Crystal record: Bi3SbS4O4 (Amm2)

This crystal was derived from BiSO (I4/mmm) by replacing 25% of the Bi by Sb in an ordered pattern.

r2SCAN: meta-GGA DFT, gave the structure
HSE06: hybrid DFT, relaxed for itself
PBEsol: plane-wave DFT, relaxed for itself

Computing times, on virtual CPUs of a shared AMD EPYC server
Method | k-points | One run
r2SCAN | 6×6×6 | 1.9 min on 1 CPU
PBEsol | 6×6×6 | 80 s on 1 CPU
r2SCAN (second run) | 6×6×6 | 81 s on 1 CPU
HSE06 | 6×6×6 | 72 s on 8 CPUs
One run is the wall time to compute the 12-atom cell from scratch, at fixed geometry with those k-points, plus any analysis of its bands, orbitals and charges, which differs between methods.

Spin-orbit coupling is left out of the properties listed below, though the crystal holds Bi and Sb. The formation energy's elemental references include the S8 molecule.

The crystal is orthorhombic (Amm2). Its primitive cell in extended XYZ format, in Å:
12
Lattice="-3.8994 3.8994 0 -3.9005 -3.9005 0 1.9503 1.9503 7.3285" pbc="T T T"
O -3.897 1.995 3.646
O -0.003 1.904 3.646
O -1.995 3.897 3.646
O -1.904 0.003 3.646
S 0 0 6.316
S -3.9 -0.001 6.26
S -1.95 1.95 0.998
S -1.95 -1.95 1.049
Sb 0 0 2.54
Bi -3.9 -0.001 2.317
Bi -1.95 1.95 4.936
Bi -1.95 -1.95 4.969

Bi has 4 O at 2.34 to 2.40 Å; Sb has 4 O at 2.20 Å.

Property | r2SCAN | HSE06 | PBEsol
Band gap (eV) | 0.27 | 0.72 | 0.00
Formation energy (eV/atom) | −0.845 | −0.708 | −0.838
Volume per atom (Å³) | 18.58 | 18.43 | 18.19
Bulk modulus (GPa) | n/a | n/a | 80
Harmonic-mean electron mass (m_e) | n/a | 0.352 | n/a
Harmonic-mean hole mass (m_e) | n/a | 0.77 | n/a

At 0 K, r2SCAN finds no imaginary vibration at the zone centre.